Relaxed structures: Mn2Hf3Si4

Biaxial strain was applied to Mn2Hf3Si4 in the (001) plane. Positive strain is tensile. Indices refer to the conventional cell of the ordered crystal (C2/m). The atoms and the rest of the lattice relaxed, so that the only stress is the imposed one.

Mn2Hf3Si4 (C2/m), +0.75% biaxial strain in the (001) plane, relaxed in r2SCAN (VASP):
{"group": "C2/m", "cell": {"a": 9.714, "b": 4.012, "c": 7.487, "beta": 109.81}, "sites": [["Hf", "2a", 0, 0, 0], ["Hf", "4i", 0.1298, 0.5, 0.6908], ["Mn", "4i", 0.1776, 0.5, 0.3553], ["Si", "4i", 0.0918, 0, 0.4071], ["Si", "4i", 0.2167, 0.5, 0.0751]]}

Mn2Hf3Si4 (C2/m), +0.75% biaxial strain in the (001) plane, relaxed in PBEsol (GPAW):
{"group": "C2/m", "cell": {"a": 9.712, "b": 4.008, "c": 7.476, "beta": 110.06}, "sites": [["Hf", "2a", 0, 0, 0], ["Hf", "4i", 0.1292, 0.5, 0.6913], ["Mn", "4i", 0.178, 0.5, 0.356], ["Si", "4i", 0.0905, 0, 0.4057], ["Si", "4i", 0.2163, 0.5, 0.0753]]}

Mn2Hf3Si4 (C2/m), +1.5% biaxial strain in the (001) plane, relaxed in r2SCAN (VASP):
{"group": "C2/m", "cell": {"a": 9.786, "b": 4.042, "c": 7.469, "beta": 110.1}, "sites": [["Hf", "2a", 0, 0, 0], ["Hf", "4i", 0.1299, 0.5, 0.6903], ["Mn", "4i", 0.1771, 0.5, 0.3555], ["Si", "4i", 0.0922, 0, 0.4068], ["Si", "4i", 0.2167, 0.5, 0.0753]]}

Mn2Hf3Si4 (C2/m), +1.5% biaxial strain in the (001) plane, relaxed in PBEsol (GPAW):
{"group": "C2/m", "cell": {"a": 9.784, "b": 4.037, "c": 7.454, "beta": 110.33}, "sites": [["Hf", "2a", 0, 0, 0], ["Hf", "4i", 0.1291, 0.5, 0.6908], ["Mn", "4i", 0.1776, 0.5, 0.356], ["Si", "4i", 0.0909, 0, 0.4055], ["Si", "4i", 0.2165, 0.5, 0.0754]]}

Mn2Hf3Si4 (C2/m), +2.25% biaxial strain in the (001) plane, relaxed in r2SCAN (VASP):
{"group": "C2/m", "cell": {"a": 9.858, "b": 4.071, "c": 7.453, "beta": 110.4}, "sites": [["Hf", "2a", 0, 0, 0], ["Hf", "4i", 0.13, 0.5, 0.6898], ["Mn", "4i", 0.1765, 0.5, 0.3556], ["Si", "4i", 0.0925, 0, 0.4065], ["Si", "4i", 0.2166, 0.5, 0.0756]]}

Mn2Hf3Si4 (C2/m), +2.25% biaxial strain in the (001) plane, relaxed in PBEsol (GPAW):
{"group": "C2/m", "cell": {"a": 9.857, "b": 4.067, "c": 7.442, "beta": 110.69}, "sites": [["Hf", "2a", 0, 0, 0], ["Hf", "4i", 0.1293, 0.5, 0.6904], ["Mn", "4i", 0.1768, 0.5, 0.3564], ["Si", "4i", 0.0911, 0, 0.4056], ["Si", "4i", 0.2161, 0.5, 0.0759]]}

Mn2Hf3Si4 (C2/m), +2.25% biaxial strain in the (001) plane, other dimensions held, relaxed in r2SCAN (VASP):
{"group": "C2/m", "cell": {"a": 9.858, "b": 4.071, "c": 7.525, "beta": 109.92}, "sites": [["Hf", "2a", 0, 0, 0], ["Hf", "4i", 0.1298, 0.5, 0.6901], ["Mn", "4i", 0.1774, 0.5, 0.3561], ["Si", "4i", 0.093, 0, 0.4072], ["Si", "4i", 0.2166, 0.5, 0.0758]]}

Mn2Hf3Si4 (C2/m), +2.25% biaxial strain in the (001) plane, other dimensions held, relaxed in PBEsol (GPAW):
{"group": "C2/m", "cell": {"a": 9.857, "b": 4.067, "c": 7.515, "beta": 110.16}, "sites": [["Hf", "2a", 0, 0, 0], ["Hf", "4i", 0.129, 0.5, 0.6908], ["Mn", "4i", 0.1777, 0.5, 0.3568], ["Si", "4i", 0.0916, 0, 0.4061], ["Si", "4i", 0.2162, 0.5, 0.0761]]}
